Crystal record: Hf2Zr2SnS10 (P-3m1)

The starting structure is that of HfS2 (P-3m1), with 1/5 of the Hf replaced by Sn and 2/5 of the Hf replaced by Zr in one ordered arrangement.

How was it computed?
The geometry is from PBE+D3(BJ) (GPAW, 550 eV cutoff) under symmetry constraints. Single-point runs followed with the hybrid PBE0@PBE (GPAW). Values from the machine-learned potential PET-OMAD-S+D3(BJ) follow a separate relaxation.

Computing times, on virtual CPUs of a shared server
Method | k-points | One run
PBE+D3(BJ) (GPAW) | 8×8×1 | 4.4 min on 2 CPUs
r2SCAN+rVV10 (VASP) | 8×8×1 | not given
PBE0@PBE (GPAW) | 5×5×1 | 4.6 min on 4 CPUs
PET-OMAD-S+D3(BJ) | n/a | under 1 s on 1 CPU
One run is the wall time to compute the 15-atom cell from scratch, at fixed geometry with those k-points, plus any analysis of its bands, orbitals and charges, which differs between methods.

The PBE0@PBE k-mesh misses a band edge, which was reached by a step of 0.09 eV along the PBE+D3(BJ) bands. The formation energy's elemental references include the S8 molecule.

Where are the atoms?
Trigonal, P-3m1 (No. 164), with a = 3.627 Å, c = 28.729 Å
S 2d (1/3, 2/3, 0.1502), 2d (2/3, 1/3, 0.2482), 2d (2/3, 1/3, 0.0485), 2d (2/3, 1/3, 0.4482), 2d (1/3, 2/3, 0.3491)
Zr 2c (0, 0, 0.0993)
Sn 1b (0, 0, 1/2)
Hf 2c (0, 0, 0.2986)

What is known of its stability?
At 0 K, PET-OMAD-S+D3(BJ) finds no imaginary vibration in a supercell of 60 atoms.

What does the calculation predict?
Property | PBE+D3(BJ) | PBE0@PBE | PET-OMAD-S+D3(BJ)
Band gap (eV) | 0.76 | 2.38 | n/a
Formation energy (eV/atom) | −1.468 | n/a | −1.484
Volume per atom (Å³) | 21.82 | n/a | 20.50
Bulk modulus (GPa) | n/a | n/a | 48

In PBE+D3(BJ) the gap is indirect; the valence edge is mainly S p; the conduction edge is mainly Zr d.